Relaxed structures: InGaN2

Shear strain was applied to InGaN2 between [11-20] and [1-100]. The strain is the decrease of the right angle between them, in hundredths of a radian. Indices refer to the conventional cell of the ordered crystal (P3m1). Only the atoms relaxed in the strained cells.

InGaN2 (P3m1), +1.5% shear strain between [11-20] and [1-100], relaxed in PBE (VASP):
12
Lattice="1.7212 2.9556 0 1.677 -2.9302 0 0 0 -16.6869" pbc="T T T"
Ga 1.706 0.994 -16.629
N 0.006 0 -16.034
Ga 3.397 0.025 -14.066
N 1.7 0.994 -13.469
In 1.702 0.994 -11.269
N 0.01 0 -10.438
In 0.005 0 -8.268
N 1.697 0.994 -7.452
Ga 1.707 0.994 -5.505
N 0.006 0 -4.908
In 0.005 0 -2.709
N 1.696 0.994 -1.889

InGaN2 (P3m1), +3% shear strain between [11-20] and [1-100], relaxed in PBE (VASP):
12
Lattice="1.7432 2.9684 0 1.6549 -2.9174 0 0 0 -16.6869" pbc="T T T"
Ga 1.713 1.006 -16.63
N 0.012 -0.001 -16.034
Ga 3.396 0.051 -14.066
N 1.7 1.007 -13.469
In 1.705 1.007 -11.269
N 0.021 0 -10.438
In 0.011 0 -8.268
N 1.695 1.007 -7.452
Ga 1.715 1.007 -5.505
N 0.013 0 -4.908
In 0.009 0 -2.709
N 1.693 1.007 -1.889

InGaN2 (P3m1), +4.5% shear strain between [11-20] and [1-100], relaxed in PBE (VASP):
12
Lattice="1.7653 2.9811 0 1.6329 -2.9047 0 0 0 -16.6869" pbc="T T T"
Ga 1.719 1.019 -16.63
N 0.018 -0.001 -16.034
Ga 3.394 0.076 -14.067
N 1.699 1.02 -13.468
In 1.708 1.019 -11.269
N 0.03 -0.001 -10.437
In 0.017 0 -8.268
N 1.693 1.02 -7.452
Ga 1.723 1.02 -5.505
N 0.019 -0.001 -4.908
In 0.014 0 -2.709
N 1.69 1.02 -1.889
